Computed properties of Hf5Ti2C3N4 (R3m)

The starting structure is that of HfN (Fm-3m), with 3/7 of the N replaced by C and 2/7 of the Hf replaced by Ti in one ordered arrangement.

The geometry is from r2SCAN (our DFT code, 500 eV cutoff) under symmetry constraints. Single-point runs followed with the hybrid HSE06 (our DFT code). Values from the machine-learned potential PET-OMAD-S follow a separate relaxation.

Computing times, on virtual CPUs of a shared AMD EPYC server
Method | k-points | One run
r2SCAN (our DFT code) | 11×11×11 | 2.7 min on 4 CPUs
r2SCAN (VASP) | 11×11×11 | not given
v2-sregTM (VASP) | 11×11×11 | not given
revTPSS (VASP) | 11×11×11 | not given
HSE06 (our DFT code) | 10×10×10 | 2.9 min on 16 CPUs
PET-OMAD-S | n/a | under 1 s on 1 CPU
One run is the wall time to compute the 14-atom cell from scratch, at fixed geometry with those k-points, plus any analysis of its bands, orbitals and charges, which differs between methods.

The formation energy's elemental references include diamond-cubic C. HSE06 tends to make a metal's bands too wide and its moments too large, so a GGA is often nearer to measurement. The density of states is a broadened average over interpolated bands, and can be 20% or more from the value at the Fermi level itself.

The crystal is trigonal (R3m). Its primitive cell in extended XYZ format, in Å:
14
Lattice="-3.1851 0 0 1.5926 -2.7584 0 1.5926 0.9195 18.133" pbc="T T T"
C 0 -1.839 14.32
C 0 0 11.839
C 1.593 -0.919 9.099
N 1.593 -0.919 16.771
N 0 -1.839 6.435
N 0 0 3.835
N -1.593 -0.919 1.187
Ti 0 0 15.433
Ti 1.593 -0.919 13.054
Hf 0 -1.839 18.007
Hf 0 -1.839 10.522
Hf 0 0 7.845
Hf -1.593 -0.919 5.13
Hf 0 -1.839 2.52

At 0 K, PET-OMAD-S finds no imaginary vibration in a supercell of 56 atoms.

Property | Method and value
Formation energy (eV/atom) | r2SCAN gives −1.549, PET-OMAD-S gives −1.532
Bulk modulus (GPa) | PET-OMAD-S gives 243
Density of states within 0.4 eV of E_F (states/eV per atom) | r2SCAN gives 0.27, HSE06 gives 0.22